Tetragonal IrHg2 from first principles

This crystal was built from PtHg2 (P4/mmm) by replacing Pt by Ir.

We optimised the atoms and lattice with plane-wave PBEsol in VASP, keeping the symmetry. For comparison we relaxed it with the machine-learned potential PET-OMAD-S.

Computing times, on virtual CPUs of a shared Intel Xeon server
Method | k-points | One run
PBEsol (VASP) | 8×8×13 | 27 s on 1 CPU
r2SCAN (VASP) | 8×8×13 | 1.8 min on 1 CPU
PET-OMAD-S | n/a | under 1 s on 1 CPU
One run is the wall time to compute the 3-atom cell from scratch, at fixed geometry with those k-points, plus any analysis of its bands, orbitals and charges, which differs between methods.

The thermal expansion is from quasi-harmonic theory to first order, for the perfect crystal. Against 85 measured crystals, PBEsol's mean coefficient was typically 8% off in insulators and 12% in metals, mostly too low, and one time in ten a quarter off or more. The phonons were computed in supercells, with k-meshes of their own and a smearing of 0.3 eV. The learned potential's expansion is only a rough guide: typically 10% off PBEsol's, and at times a third or more. A metal's electrons add a small part, which the learned potential leaves out. Against 17 measured crystals, PBEsol was typically 15% off along one axis, and one time in ten a third off or more. The c axis is each cell's own axis of highest symmetry.

data_IrHg2
_symmetry_space_group_name_H-M 'P4/mmm'
_symmetry_Int_Tables_number 123
_cell_length_a 4.642
_cell_length_b 4.642
_cell_length_c 2.944
_cell_angle_alpha 90
_cell_angle_beta 90
_cell_angle_gamma 90
loop_
_atom_site_label
_atom_site_fract_x
_atom_site_fract_y
_atom_site_fract_z
Ir1 0 0 0
Hg1 0 0.5 0.5

Formation energy (eV/atom): PBEsol gives 0.195
Volume per atom (Å³): PBEsol gives 21.15, PET-OMAD-S gives 20.87
Mean linear thermal expansion coefficient at 300 K (10⁻⁶/K): PBEsol gives 8.34, PET-OMAD-S gives 8.63
Thermal expansion coefficient across the c axis at 300 K (10⁻⁶/K): PBEsol gives 9.1, PET-OMAD-S gives 8.2

It has no band gap in PBEsol, and the states at the Fermi level are mainly Ir d.

At 0 K, PBEsol finds no imaginary vibration at the zone centre. In PBEsol it is unstable against its elements.